Relaxed structures: VMo2GeSi5

Films of VMo2GeSi5 with (010) faces were cut to different thicknesses. Each has the bulk's composition, and bare surfaces. Indices refer to the conventional cell of the ordered crystal (Cm). The in-plane lattice was held at the bulk's, and all atoms relaxed.

The (010) surface of VMo2GeSi5 (Cm), 4.5 Å film, relaxed in PBEsol (GPAW):
18
Lattice="11.9446 -0.0003 0 -0.8311 4.4622 0 0 0 15.2538" pbc="T T F"
Ge 10.521 3.057 5.895
Si 0.676 1.404 6.09
Mo 9.762 0.65 6.508
Si 3.131 1.803 6.494
Mo 1.367 3.792 6.466
Si 7.963 2.641 6.556
Si 7.178 0.194 6.775
Si 3.906 4.292 6.769
V 5.505 2.245 7.262
V 11.893 0.013 7.992
Si 10.294 2.061 8.484
Si 0.79 2.425 8.479
Si 2.406 0.41 8.698
Mo 3.375 2.881 8.745
Mo 7.755 1.561 8.788
Si 8.688 4.034 8.76
Si 6.232 3.635 9.164
Ge 4.964 0.827 9.359

The (010) surface of VMo2GeSi5 (Cm), 6.8 Å film, spin-polarized, relaxed in PBEsol (GPAW):
27
Lattice="11.9446 -0.0003 0 -0.8311 4.4622 0 0 0 17.5075" pbc="T T F"
Ge 10.691 3.258 6.324
Si 7.249 0.25 6.535
Si 3.021 1.758 6.509
Si 8.085 2.705 6.527
Si 3.852 4.175 6.494
Mo 9.792 0.747 6.611
Si 0.449 1.227 6.571
V 5.561 2.238 6.561
Mo 1.32 3.726 6.61
Si 2.48 0.488 8.754
Ge 5.113 1.011 8.754
Mo 7.692 1.471 8.754
Si 10.27 1.972 8.754
Si 0.831 2.516 8.754
Mo 3.423 2.98 8.754
Si 6.017 3.426 8.754
Si 8.622 3.979 8.754
V 11.104 4.455 8.754
Mo 9.792 0.747 10.897
Si 0.449 1.227 10.937
V 5.561 2.238 10.947
Mo 1.32 3.726 10.898
Si 7.249 0.25 10.972
Si 3.021 1.758 10.999
Si 8.085 2.705 10.981
Si 3.852 4.175 11.013
Ge 10.691 3.258 11.184

The (010) surface of VMo2GeSi5 (Cm), 9.0 Å film, spin-polarized, relaxed in PBEsol (GPAW):
36
Lattice="11.9446 -0.0003 0 -0.8311 4.4622 0 0 0 19.7613" pbc="T T F"
Ge 10.689 3.269 6.333
Si 7.24 0.259 6.542
Si 0.459 1.213 6.548
Si 3.044 1.766 6.505
Si 8.058 2.692 6.506
Si 3.858 4.171 6.503
Mo 9.78 0.744 6.575
V 5.558 2.242 6.564
Mo 1.332 3.72 6.597
V 11.941 0.01 8.735
Si 2.485 0.494 8.744
Si 10.271 1.964 8.702
Si 0.83 2.499 8.744
Si 8.615 3.972 8.729
Ge 5.115 1.012 8.761
Mo 7.705 1.485 8.766
Mo 3.413 2.977 8.77
Si 6.018 3.438 8.765
Si 7.218 0.267 11.017
Mo 9.801 0.746 10.991
Si 0.461 1.207 10.997
Si 3.058 1.741 11.032
V 5.553 2.241 11.026
Si 8.042 2.725 11.017
Ge 10.671 3.243 11.001
Mo 1.317 3.716 10.995
Si 3.883 4.195 11.059
V 0.001 0.011 13.198
Mo 7.719 1.489 13.165
Si 0.853 2.49 13.22
Mo 3.392 2.975 13.186
Si 6.016 3.444 13.213
Si 2.502 0.461 13.256
Si 10.246 1.94 13.258
Si 8.601 3.997 13.256
Ge 5.132 1.038 13.428
